Crystal record: Sr2TiTaSe6 (P4/mmm)

This crystal was modelled from Sr2TiNbO6 (P4/mmm; itself made from SrTiO3 by substitution) by replacing O by Se, then replacing Nb by Ta.

How was it computed?
We optimised the atoms and lattice with plane-wave PBE in VASP, keeping the symmetry. For comparison we relaxed it with the machine-learned potential SevenNet-l3i5.

Computing times, on virtual CPUs of a shared server
Method | k-points | One run
PBE (VASP) | 7×7×3 | 5.1 min on 2 CPUs
SevenNet-l3i5 | n/a | under 1 s on 1 CPU
One run is the wall time to compute the 10-atom cell from scratch, at fixed geometry with those k-points, plus any analysis of its bands, orbitals and charges, which differs between methods.

A machine-learned potential finds that this structure, once disturbed, distorts and gains at least 116 meV per atom. The density of states is a broadened average over interpolated bands, and can be 20% or more from the value at the Fermi level itself. In a related crystal, the density of states at E_F still moved on a denser k-mesh. The spins were started parallel, and another order may lie lower.

Where are the atoms?
data_Sr2TiTaSe6
_symmetry_space_group_name_H-M 'P4/mmm'
_symmetry_Int_Tables_number 123
_cell_length_a 5.078
_cell_length_b 5.078
_cell_length_c 10.12
_cell_angle_alpha 90
_cell_angle_beta 90
_cell_angle_gamma 90
loop_
_atom_site_label
_atom_site_fract_x
_atom_site_fract_y
_atom_site_fract_z
Se1 0 0.5 0
Se2 0.5 0.5 0.2486
Se3 0 0.5 0.5
Ti1 0.5 0.5 0
Sr1 0 0 0.2268
Ta1 0.5 0.5 0.5

What does the calculation predict?
Method | Formation energy (eV/atom) | Spin moment per atom (μB) | Volume per atom (Å³) | Density of states at E_F (states/eV per atom)
PBE | −1.162 | 0.02 | 26.10 | 0.34
SevenNet-l3i5 | −1.210 | n/a | 26.26 | n/a

It has no band gap in PBE, and the states at the Fermi level are mainly Ti d, Ta d and Se p.

What is known of its stability?
At 0 K, SevenNet-l3i5 finds it unstable, with imaginary vibration at the zone centre (down to 69i cm⁻¹).